Relaxed structures: HfZrS2Se2

In HfZrS2Se2, every Zr atom was replaced by Ti or Sn. Each began in the structure of HfZrS2Se2, and the atoms and the lattice relaxed within its symmetry.

HfZrS2Se2 (P2/m), relaxed in r2SCAN+D3(BJ) (VASP):
{"group": "P2/m", "cell": {"a": 6.054, "b": 3.697, "c": 6.411, "beta": 91.03}, "sites": [["Hf", "1f", 0, 0.5, 0.5], ["S", "2m", 0.2309, 0, 0.668], ["Se", "2n", 0.2652, 0.5, 0.1738], ["Zr", "1a", 0, 0, 0]]}

HfZrS2Se2 (P2/m), relaxed in rev-vdW-DF2 (VASP):
{"group": "P2/m", "cell": {"a": 6.022, "b": 3.685, "c": 6.387, "beta": 91.01}, "sites": [["Hf", "1f", 0, 0.5, 0.5], ["S", "2m", 0.2358, 0, 0.6684], ["Se", "2n", 0.2708, 0.5, 0.1734], ["Zr", "1a", 0, 0, 0]]}

HfZrS2Se2 (P2/m), relaxed in vdW-DF2 (VASP):
{"group": "P2/m", "cell": {"a": 6.288, "b": 3.819, "c": 6.624, "beta": 91.38}, "sites": [["Hf", "1f", 0, 0.5, 0.5], ["S", "2m", 0.2231, 0, 0.67], ["Se", "2n", 0.2604, 0.5, 0.1745], ["Zr", "1a", 0, 0, 0]]}

HfZrS2Se2 (P2/m), relaxed in LDA (SIESTA):
{"group": "P2/m", "cell": {"a": 5.786, "b": 3.618, "c": 6.275, "beta": 90.99}, "sites": [["Hf", "1f", 0, 0.5, 0.5], ["S", "2m", 0.2444, 0, 0.6681], ["Se", "2n", 0.2805, 0.5, 0.1743], ["Zr", "1a", 0, 0, 0]]}

HfTiS2Se2 (P2/m), relaxed in r2SCAN+D3(BJ) (VASP):
{"group": "P2/m", "cell": {"a": 5.977, "b": 3.585, "c": 6.204, "beta": 91.35}, "sites": [["Hf", "1f", 0, 0.5, 0.5], ["S", "2m", 0.2337, 0, 0.6816], ["Se", "2n", 0.2602, 0.5, 0.1623], ["Ti", "1a", 0, 0, 0]]}

HfTiS2Se2 (P2/m), relaxed in rev-vdW-DF2 (VASP):
{"group": "P2/m", "cell": {"a": 5.941, "b": 3.57, "c": 6.185, "beta": 91.24}, "sites": [["Hf", "1f", 0, 0.5, 0.5], ["S", "2m", 0.239, 0, 0.6818], ["Se", "2n", 0.2662, 0.5, 0.1618], ["Ti", "1a", 0, 0, 0]]}

HfTiS2Se2 (P2/m), relaxed in vdW-DF2 (VASP):
{"group": "P2/m", "cell": {"a": 6.236, "b": 3.711, "c": 6.423, "beta": 91.74}, "sites": [["Hf", "1f", 0, 0.5, 0.5], ["S", "2m", 0.2245, 0, 0.6828], ["Se", "2n", 0.255, 0.5, 0.1639], ["Ti", "1a", 0, 0, 0]]}

HfSnS2Se2 (P2/m), relaxed in r2SCAN+D3(BJ) (VASP):
{"group": "P2/m", "cell": {"a": 6.097, "b": 3.698, "c": 6.531, "beta": 93.03}, "sites": [["Hf", "1f", 0, 0.5, 0.5], ["S", "2m", 0.2318, 0, 0.6678], ["Se", "2n", 0.2613, 0.5, 0.1761], ["Sn", "1a", 0, 0, 0]]}

HfSnS2Se2 (P2/m), relaxed in rev-vdW-DF2 (VASP):
{"group": "P2/m", "cell": {"a": 5.987, "b": 3.706, "c": 6.597, "beta": 93.09}, "sites": [["Hf", "1f", 0, 0.5, 0.5], ["S", "2m", 0.2384, 0, 0.6656], ["Se", "2n", 0.27, 0.5, 0.1803], ["Sn", "1a", 0, 0, 0]]}

HfSnS2Se2 (P2/m), relaxed in vdW-DF2 (VASP):
{"group": "P2/m", "cell": {"a": 6.209, "b": 3.834, "c": 6.894, "beta": 93.17}, "sites": [["Hf", "1f", 0, 0.5, 0.5], ["S", "2m", 0.2285, 0, 0.662], ["Se", "2n", 0.2641, 0.5, 0.1823], ["Sn", "1a", 0, 0, 0]]}

HfSnS2Se2 (P2/m), relaxed in LDA (SIESTA):
{"group": "P2/m", "cell": {"a": 5.696, "b": 3.649, "c": 6.546, "beta": 92.82}, "sites": [["Hf", "1f", 0, 0.5, 0.5], ["S", "2m", 0.2479, 0, 0.6635], ["Se", "2n", 0.2824, 0.5, 0.1848], ["Sn", "1a", 0, 0, 0]]}

HfTiS2Se2 (P2/m), held on the lattice of HfZrS2Se2, relaxed in r2SCAN+D3(BJ) (VASP):
{"group": "P2/m", "cell": {"a": 6.053, "b": 3.7, "c": 6.409, "beta": 91.07}, "sites": [["Hf", "1f", 0, 0.5, 0.5], ["S", "2m", 0.2223, 0, 0.6801], ["Se", "2n", 0.2503, 0.5, 0.1607], ["Ti", "1a", 0, 0, 0]]}

HfTiS2Se2 (P2/m), held on the lattice of HfZrS2Se2, relaxed in rev-vdW-DF2 (VASP):
{"group": "P2/m", "cell": {"a": 6.021, "b": 3.689, "c": 6.385, "beta": 91.03}, "sites": [["Hf", "1f", 0, 0.5, 0.5], ["S", "2m", 0.2271, 0, 0.6805], ["Se", "2n", 0.2558, 0.5, 0.1602], ["Ti", "1a", 0, 0, 0]]}

HfTiS2Se2 (P2/m), held on the lattice of HfZrS2Se2, relaxed in vdW-DF2 (VASP):
{"group": "P2/m", "cell": {"a": 6.289, "b": 3.821, "c": 6.622, "beta": 91.47}, "sites": [["Hf", "1f", 0, 0.5, 0.5], ["S", "2m", 0.2149, 0, 0.6812], ["Se", "2n", 0.2469, 0.5, 0.1624], ["Ti", "1a", 0, 0, 0]]}
